Crystal record: Mg2Zn6SeSTe6 (Cm)

Mg2Zn6SeSTe6 was built from CdZn3SeTe3 (R3m; itself made from ZnTe by substitution) by replacing 50% of the Se by S in an ordered pattern, then replacing Cd by Mg.

Structure relaxed by HSE06 in the program VASP. Also run on that structure: G0W0@HSE06 (VASP).

Computing times, on virtual CPUs of a shared Intel Xeon server
Method | k-points | One run
HSE06 (VASP) | 3×2×3 | 8.5 min on 16 CPUs
r2SCAN (VASP) | 6×4×6 | 5.5 min on 16 CPUs
G0W0@HSE06 (VASP) | 2×1×2 | 32 min on 16 CPUs
evGW0@r2SCAN (VASP) | 2×1×2 | 23 min on 16 CPUs
One run is the wall time to compute the 16-atom cell from scratch, at fixed geometry with those k-points, plus any analysis of its bands, orbitals and charges, which differs between methods. Semilocal runs correct the energies, forces and stresses of HSE06 (VASP) for a coarse k-mesh, and a single run's time leaves them out.

The G0W0@HSE06 gap is rough, as its basis and k-mesh aren't fully converged. Spin-orbit coupling is left out of the properties listed below, though the crystal holds Te. The formation energy's elemental references include the S8 molecule. The HSE06 k-mesh is coarse, which can put its gap about 0.1 eV off.

data_Mg2Zn6SeSTe6
_symmetry_space_group_name_H-M 'Cm'
_symmetry_Int_Tables_number 8
_cell_length_a 28.051
_cell_length_b 4.294
_cell_length_c 7.433
_cell_angle_alpha 90
_cell_angle_beta 95.04
_cell_angle_gamma 90
loop_
_atom_site_label
_atom_site_fract_x
_atom_site_fract_y
_atom_site_fract_z
Zn1 0.4361 0 0.8128
Zn2 0.9382 0 0.3129
Zn3 0.1945 0 0.0648
Zn4 0.6915 0 0.5635
Zn5 0.0644 0 0.6897
Zn6 0.5651 0 0.1864
S1 0.2793 0 0.0925
Se1 0.7799 0 0.5941
Mg1 0.3044 0 0.4247
Mg2 0.8033 0 0.9447
Te1 0.4048 0 0.4667
Te2 0.9038 0 0.9701
Te3 0.1595 0 0.7216
Te4 0.6604 0 0.2178
Te5 0.0332 0 0.3439
Te6 0.5315 0 0.8438

Property | HSE06 | G0W0@HSE06
Band gap (eV) | 2.22 | 2.67
Formation energy (eV/atom) | −0.807 | n/a
Volume per atom (Å³) | 27.87 | n/a

In HSE06 the gap is direct; the valence edge is mainly Te p; the conduction edge is mainly Te s and Zn s. The self-consistent evGW0@r2SCAN in the program VASP gives a band gap of 2.59 eV. PBEsol in the program VASP disagrees on the band gap, giving 1.31 eV. Local-orbital WC in the program SIESTA disagrees on the band gap, giving 1.35 eV.

At 0 K, the machine-learned potential SevenNet-l3i5 finds no imaginary vibration in a supercell of 32 atoms.